Relaxed structures: Pb3SnO4

The Sn and Pb atoms of Pb3SnO4 were arranged in different patterns on the sites that they share. All patterns used one cell of 16 atoms with 8 of these sites, and the atoms and the lattice relaxed.

Pb3SnO4 (I4mm), relaxed in rev-vdW-DF2 (VASP):
{"group": "I4mm", "cell": {"a": 5.625, "c": 20.074}, "sites": [["O", "8c", 0.2445, 0.2445, 0.5048], ["O", "8c", 0.2454, 0.2454, 0.7552], ["Pb", "2a", 0, 0, 0.0637], ["Pb", "2a", 0, 0, 0.3146], ["Pb", "4b", 0, 0.5, 0.193], ["Pb", "4b", 0, 0.5, 0.4427], ["Sn", "2a", 0, 0, 0.5578], ["Sn", "2a", 0, 0, 0.8076]]}

Pb3SnO4 (Imma), relaxed in rev-vdW-DF2 (VASP):
{"group": "Imma", "cell": {"a": 5.618, "b": 5.635, "c": 20.15}, "sites": [["O", "16j", 0.2454, 0.0055, 0.3776], ["Pb", "4e", 0, 0.25, 0.1829], ["Pb", "4e", 0, 0.25, 0.6824], ["Pb", "4e", 0, 0.25, 0.9384], ["Sn", "4e", 0, 0.25, 0.4316]]}
